Relaxed structures: Rb4Au4Se2TeS

Hydrostatic pressure was applied to Rb4Au4Se2TeS. The atoms and the lattice relaxed at each pressure.

Rb4Au4Se2TeS (Imm2), relaxed in r2SCAN:
{"group": "Imm2", "cell": {"a": 6.896, "b": 14.013, "c": 8.365}, "sites": [["Au", "4d", 0, 0.1164, 0.6399], ["Au", "4d", 0, 0.3638, 0.6451], ["Rb", "2a", 0, 0, 0.026], ["Rb", "2b", 0, 0.5, 0.9892], ["Rb", "4d", 0, 0.243, 0.2764], ["S", "2a", 0, 0, 0.4423], ["Se", "4d", 0, 0.2384, 0.8475], ["Te", "2b", 0, 0.5, 0.4357]]}

Rb4Au4Se2TeS (Imm2), at 2 GPa, relaxed in r2SCAN:
{"group": "Imm2", "cell": {"a": 6.624, "b": 13.239, "c": 8.286}, "sites": [["Au", "4d", 0, 0.1182, 0.6441], ["Au", "4d", 0, 0.3637, 0.6398], ["Rb", "2a", 0, 0, 0.0336], ["Rb", "2b", 0, 0.5, 0.989], ["Rb", "4d", 0, 0.2403, 0.2723], ["S", "2a", 0, 0, 0.4371], ["Se", "4d", 0, 0.2422, 0.8609], ["Te", "2b", 0, 0.5, 0.4172]]}

Rb4Au4Se2TeS (Imm2), at 2 GPa, relaxed in PBEsol:
{"group": "Imm2", "cell": {"a": 6.529, "b": 12.964, "c": 8.245}, "sites": [["Au", "4d", 0, 0.1181, 0.3552], ["Au", "4d", 0, 0.3622, 0.3616], ["Rb", "2a", 0, 0, 0.966], ["Rb", "2b", 0, 0.5, 0.0116], ["Rb", "4d", 0, 0.2402, 0.7278], ["S", "2a", 0, 0, 0.5649], ["Se", "4d", 0, 0.2421, 0.1358], ["Te", "2b", 0, 0.5, 0.5855]]}

Rb4Au4Se2TeS (Imm2), at 4 GPa, relaxed in r2SCAN:
{"group": "Imm2", "cell": {"a": 6.44, "b": 12.815, "c": 8.22}, "sites": [["Au", "4d", 0, 0.1191, 0.6458], ["Au", "4d", 0, 0.3634, 0.6374], ["Rb", "2a", 0, 0, 0.0376], ["Rb", "2b", 0, 0.5, 0.9894], ["Rb", "4d", 0, 0.2389, 0.27], ["S", "2a", 0, 0, 0.4332], ["Se", "4d", 0, 0.2439, 0.8682], ["Te", "2b", 0, 0.5, 0.4082]]}

Rb4Au4Se2TeS (Imm2), at 4 GPa, relaxed in PBEsol:
{"group": "Imm2", "cell": {"a": 6.342, "b": 12.563, "c": 8.171}, "sites": [["Au", "4d", 0, 0.119, 0.3535], ["Au", "4d", 0, 0.362, 0.3641], ["Rb", "2a", 0, 0, 0.9617], ["Rb", "2b", 0, 0.5, 0.0109], ["Rb", "4d", 0, 0.2388, 0.7302], ["S", "2a", 0, 0, 0.5687], ["Se", "4d", 0, 0.244, 0.1285], ["Te", "2b", 0, 0.5, 0.5948]]}

Rb4Au4Se2TeS (Imm2), at 6 GPa, relaxed in r2SCAN:
{"group": "Imm2", "cell": {"a": 6.299, "b": 12.531, "c": 8.163}, "sites": [["Au", "4d", 0, 0.1196, 0.6467], ["Au", "4d", 0, 0.3633, 0.6361], ["Rb", "2a", 0, 0, 0.0401], ["Rb", "2b", 0, 0.5, 0.9899], ["Rb", "4d", 0, 0.2381, 0.2686], ["S", "2a", 0, 0, 0.4301], ["Se", "4d", 0, 0.2449, 0.8731], ["Te", "2b", 0, 0.5, 0.4021]]}

Rb4Au4Se2TeS (Imm2), at 6 GPa, relaxed in PBEsol:
{"group": "Imm2", "cell": {"a": 6.2, "b": 12.303, "c": 8.108}, "sites": [["Au", "4d", 0, 0.1194, 0.6475], ["Au", "4d", 0, 0.3623, 0.6349], ["Rb", "2a", 0, 0, 0.0407], ["Rb", "2b", 0, 0.5, 0.9897], ["Rb", "4d", 0, 0.2379, 0.2684], ["S", "2a", 0, 0, 0.4282], ["Se", "4d", 0, 0.2451, 0.8762], ["Te", "2b", 0, 0.5, 0.3987]]}
